Relaxed structures: Co4NiSi5

One point defect at a time was put into Co4NiSi5: Ni-on-Si antisite (8-fold site); Si-on-Co antisite. The perfect cell has 30 atoms. Its lattice was held, and the atoms relaxed.

Co4NiSi5 (P4/m), spin-polarized, relaxed in r2SCAN:
{"group": "P4/m", "cell": {"a": 6.302, "c": 2.648}, "sites": [["Co", "4j", 0.119, 0.2831, 0], ["Ni", "1c", 0.5, 0.5, 0], ["Si", "1b", 0, 0, 0.5], ["Si", "4k", 0.1859, 0.5906, 0.5]]}

A neutral Ni-on-Si antisite (8-fold site) in Co4NiSi5 (P4/m), 30-atom cell, spin-polarized, relaxed in r2SCAN:
{"group": "P4/m", "cell": {"a": 6.302, "c": 7.945}, "sites": [["Co", "4k", 0.1167, 0.27, 0.5], ["Co", "8l", 0.1104, 0.3198, 0.1705], ["Ni", "1a", 0, 0, 0], ["Ni", "1d", 0.5, 0.5, 0.5], ["Ni", "2h", 0.5, 0.5, 0.1663], ["Si", "2g", 0, 0, 0.3119], ["Si", "4j", 0.1898, 0.6192, 0], ["Si", "8l", 0.1888, 0.5954, 0.3406]]}

A neutral Ni-on-Si antisite (8-fold site) in Co4NiSi5 (P4/m), 30-atom cell, spin-polarized, relaxed in PBEsol:
{"group": "P4/m", "cell": {"a": 6.302, "c": 7.956}, "sites": [["Co", "4k", 0.1146, 0.2693, 0.5], ["Co", "8l", 0.1228, 0.3327, 0.1691], ["Ni", "1a", 0, 0, 0], ["Ni", "1d", 0.5, 0.5, 0.5], ["Ni", "2h", 0.5, 0.5, 0.165], ["Si", "2g", 0, 0, 0.3028], ["Si", "4j", 0.1777, 0.6307, 0], ["Si", "8l", 0.1872, 0.6033, 0.3376]]}

A neutral Si-on-Co antisite in Co4NiSi5 (P4/m), 30-atom cell, spin-polarized, relaxed in r2SCAN (doubtful: the result may have an error that comes from the set-up or the analysis):
30
Lattice="6.3016 0 0 0 6.3016 0 0 0 7.945" pbc="T T T"
Co 4.545 0.692 0
Co 0.802 1.872 0
Ni 3.212 2.972 0
Si 5.67 4.624 0
Co 1.513 5.659 0
Si 2.538 1.145 1.306
Si 5.161 2.477 1.33
Si 1.385 3.751 1.337
Si 3.576 5.04 1.27
Si 6.283 0.244 1.481
Co 5.635 4.484 2.367
Co 4.27 0.463 2.643
Ni 3.302 3.036 2.642
Co 0.792 2.045 2.688
Co 1.768 5.694 2.658
Si 2.531 1.21 3.973
Si 5.14 2.451 3.973
Si 1.175 3.901 3.973
Si 3.776 4.939 3.973
Si 6.195 6.299 3.973
Co 4.27 0.463 5.302
Co 0.792 2.045 5.257
Ni 3.302 3.036 5.303
Co 1.768 5.694 5.287
Co 5.635 4.484 5.578
Si 6.283 0.244 6.464
Si 2.538 1.145 6.639
Si 5.161 2.477 6.615
Si 1.385 3.751 6.608
Si 3.576 5.04 6.675

A neutral Si-on-Co antisite in Co4NiSi5 (P4/m), 30-atom cell, spin-polarized, relaxed in PBEsol (doubtful: the result may have an error that comes from the set-up or the analysis):
30
Lattice="6.3022 0 0 0 6.3022 0 0 0 7.9559" pbc="T T T"
Co 4.579 0.713 0
Co 0.803 1.84 0
Ni 3.203 2.964 0
Si 5.663 4.633 0
Co 1.502 5.643 0
Si 2.54 1.139 1.304
Si 5.167 2.493 1.329
Si 1.384 3.744 1.336
Si 3.577 5.041 1.273
Si 6.291 0.245 1.495
Co 5.634 4.491 2.399
Ni 3.297 3.026 2.638
Co 4.264 0.46 2.65
Co 0.785 2.062 2.703
Co 1.776 5.687 2.662
Si 6.204 0.016 3.978
Si 2.521 1.205 3.978
Si 5.136 2.448 3.978
Si 1.168 3.909 3.978
Si 3.774 4.933 3.978
Co 4.264 0.46 5.306
Co 0.785 2.062 5.253
Ni 3.297 3.026 5.318
Co 1.776 5.687 5.294
Co 5.634 4.491 5.557
Si 6.291 0.245 6.461
Si 5.167 2.493 6.627
Si 1.384 3.744 6.62
Si 2.54 1.139 6.652
Si 3.577 5.041 6.683
